Relaxed structures: Sc6Al2CO

One point defect at a time was put into Sc6Al2CO: Sc vacancy; Al interstitial. The perfect cell has 30 atoms. Its lattice was held, and the atoms relaxed.

Sc6Al2CO (Fm-3m), relaxed in PBEsol:
{"group": "Fm-3m", "cell": {"a": 8.8}, "sites": [["Al", "8c", 0.25, 0.25, 0.25], ["C", "4a", 0, 0, 0], ["O", "4b", 0, 0, 0.5], ["Sc", "24e", 0, 0, 0.2493]]}

A neutral Sc vacancy in Sc6Al2CO (Fm-3m), 30-atom cell, relaxed in r2SCAN:
29
Lattice="0 4.4344 -4.4344 0 4.4344 4.4344 13.3032 4.4344 0" pbc="T T T"
Sc 0.101 4.434 -2.265
Sc 4.328 4.434 -2.243
Al 2.214 6.652 -2.217
Al 6.633 6.652 -2.217
Al 11.101 6.652 -2.217
Sc 8.871 8.869 -2.209
Sc 0.101 2.169 0
Sc 4.328 2.191 0
O 0.03 4.434 0
Sc 2.221 4.434 0
C 4.407 4.434 0
Sc 6.595 4.434 0
O 8.845 4.434 0
Sc 11.088 4.434 0
C 13.21 4.434 0
Sc 0.101 6.7 0
Sc 4.328 6.678 0
Sc 8.871 6.66 0
O 4.545 8.869 0
Sc 6.669 8.869 0
C 8.895 8.869 0
Sc 11.13 8.869 0
Sc 8.871 11.078 0
Sc 4.328 4.434 2.243
Al 2.214 6.652 2.217
Al 6.633 6.652 2.217
Al 11.101 6.652 2.217
Sc 8.871 8.869 2.209
Sc 0.101 4.434 2.265

A neutral Sc vacancy in Sc6Al2CO (Fm-3m), 30-atom cell, relaxed in PBEsol:
29
Lattice="0 4.3998 -4.3998 0 4.3998 4.3998 13.1994 4.3998 0" pbc="T T T"
Sc 0.09 4.4 -2.241
Sc 4.302 4.4 -2.224
Al 2.194 6.6 -2.2
Al 6.58 6.6 -2.2
Al 11.016 6.6 -2.2
Sc 8.803 8.8 -2.194
Sc 0.09 2.159 0
Sc 4.302 2.176 0
O 0.028 4.4 0
Sc 2.203 4.4 0
C 4.376 4.4 0
Sc 6.552 4.4 0
O 8.781 4.4 0
Sc 11.001 4.4 0
C 13.117 4.4 0
Sc 0.09 6.64 0
Sc 4.302 6.624 0
Sc 8.803 6.606 0
O 4.496 8.8 0
Sc 6.618 8.8 0
C 8.824 8.8 0
Sc 11.04 8.8 0
Sc 8.803 10.993 0
Sc 0.09 4.4 2.241
Sc 4.302 4.4 2.224
Al 2.194 6.6 2.2
Al 6.58 6.6 2.2
Al 11.016 6.6 2.2
Sc 8.803 8.8 2.194

A neutral Al interstitial in Sc6Al2CO (Fm-3m), 30-atom cell, relaxed in r2SCAN:
31
Lattice="0 4.4344 -4.4344 0 4.4344 4.4344 13.3032 4.4344 0" pbc="T T T"
C 13.276 8.855 -4.384
Al 2.232 6.635 -2.303
Sc 0.095 4.095 -2.186
Al 11.047 6.649 -2.158
Sc 8.884 8.852 -2.155
Sc 4.371 4.063 -2.148
Al 6.801 6.622 -2.146
Al 2.232 2.2 -0.568
Sc 4.551 6.6 -0.246
Sc 13.217 11.104 -0.246
Sc 2.198 4.638 -0.06
Sc 2.266 8.631 -0.06
O 4.551 8.79 0.044
Sc 6.699 8.813 0.046
Sc 11.069 8.891 0.046
O 13.217 8.914 0.044
C 4.492 4.414 0.05
Sc 6.67 4.42 0.051
O 8.884 4.418 0.054
Sc 11.098 4.415 0.051
Sc 8.895 6.64 0.06
C 8.884 8.852 0.053
Sc 8.873 11.064 0.06
Sc 4.674 2.176 0.356
Sc 13.094 6.66 0.356
Al 2.232 6.635 1.547
Sc 4.37 4.74 2.248
Sc 0.094 4.773 2.286
Al 6.721 6.621 2.277
Al 10.967 6.647 2.288
Sc 8.884 8.852 2.264

A neutral Al interstitial in Sc6Al2CO (Fm-3m), 30-atom cell, relaxed in PBEsol:
31
Lattice="0 4.3998 -4.3998 0 4.3998 4.3998 13.1994 4.3998 0" pbc="T T T"
C 13.188 8.802 -4.352
Al 2.215 6.583 -2.274
Sc 0.082 4.099 -2.168
Sc 4.353 4.06 -2.14
Al 6.743 6.568 -2.127
Al 10.963 6.601 -2.145
Sc 8.815 8.783 -2.143
Al 2.215 2.183 -0.534
Sc 4.516 6.543 -0.231
Sc 13.113 11.023 -0.231
Sc 2.176 4.612 -0.07
Sc 2.254 8.554 -0.07
C 4.441 4.364 0.047
Sc 6.618 4.379 0.05
Sc 11.011 4.387 0.05
O 4.509 8.719 0.045
Sc 6.647 8.74 0.045
Sc 10.983 8.826 0.045
O 13.121 8.847 0.045
O 8.815 4.383 0.052
Sc 8.828 6.586 0.06
C 8.815 8.783 0.05
Sc 8.802 10.98 0.06
Sc 4.652 2.147 0.335
Sc 12.978 6.619 0.335
Al 2.215 6.583 1.556
Sc 4.348 4.668 2.232
Sc 8.815 8.783 2.248
Sc 0.077 4.706 2.26
Al 6.667 6.565 2.255
Al 10.887 6.598 2.273
